Relaxed structures: FeIr2Pt

The outermost plane of Fe on both faces of a (100) film of FeIr2Pt was replaced by Mn, Co or Ru. The film has 16 atoms in its cell. They relaxed, at the in-plane lattice that an earlier step gave it.

A (100) film of FeIr2Pt, about 8 Å thick, spin-polarized, relaxed in PBEsol:
16
Lattice="3.8018 0 0 0 7.5796 0 0 0 18.7024" pbc="T T F"
Pt 0 1.832 6.49
Fe 1.901 3.866 6.559
Ir 0 5.75 6.629
Ir 1.901 7.527 6.606
Ir 1.901 1.912 8.321
Ir 0 3.783 8.302
Fe 0 7.571 8.38
Pt 1.901 5.656 8.484
Pt 0 1.866 10.218
Fe 1.901 3.781 10.322
Ir 0 5.702 10.381
Ir 1.901 7.573 10.4
Fe 0 0.076 12.143
Ir 1.901 1.96 12.074
Ir 0 3.737 12.097
Pt 1.901 5.622 12.212

A (100) film of FeIr2Pt, about 8 Å thick, with Mn for the outermost Fe, spin-polarized, relaxed in PBEsol:
16
Lattice="3.8018 0 0 0 7.5796 0 0 0 18.7222" pbc="T T F"
Pt 0 1.809 6.517
Mn 1.901 3.846 6.462
Ir 0 5.785 6.644
Ir 1.901 7.531 6.613
Ir 0 3.788 8.311
Ir 1.901 1.906 8.355
Fe 0 7.569 8.432
Pt 1.901 5.664 8.486
Pt 0 1.875 10.236
Fe 1.901 3.779 10.29
Ir 0 5.696 10.367
Ir 1.901 7.577 10.411
Ir 1.901 1.996 12.078
Ir 0 3.741 12.11
Pt 1.901 5.598 12.205
Mn 0 0.056 12.26

A (100) film of FeIr2Pt, about 8 Å thick, with Co for the outermost Fe, spin-polarized, relaxed in PBEsol:
16
Lattice="3.8018 0 0 0 7.5796 0 0 0 18.7222" pbc="T T F"
Pt 0 1.848 6.505
Co 1.901 3.868 6.625
Ir 0 5.735 6.647
Ir 1.901 7.524 6.622
Ir 1.901 1.919 8.326
Ir 0 3.783 8.336
Fe 0 7.57 8.376
Pt 1.901 5.652 8.496
Pt 0 1.862 10.227
Fe 1.901 3.78 10.346
Ir 0 5.709 10.396
Ir 1.901 7.573 10.386
Co 0 0.078 12.097
Ir 1.901 1.945 12.075
Ir 0 3.734 12.1
Pt 1.901 5.638 12.218

A (100) film of FeIr2Pt, about 8 Å thick, with Ru for the outermost Fe, spin-polarized, relaxed in PBEsol:
16
Lattice="3.8018 0 0 0 7.5796 0 0 0 18.7222" pbc="T T F"
Pt 0 1.839 6.484
Ru 1.901 3.878 6.558
Ir 0 5.737 6.625
Ir 1.901 7.521 6.603
Ir 1.901 1.911 8.329
Ir 0 3.776 8.351
Fe 0 7.575 8.359
Pt 1.901 5.661 8.498
Pt 0 1.871 10.224
Fe 1.901 3.785 10.363
Ir 0 5.701 10.393
Ir 1.901 7.566 10.371
Ir 1.901 1.947 12.097
Ir 0 3.731 12.12
Ru 0 0.088 12.164
Pt 1.901 5.629 12.238
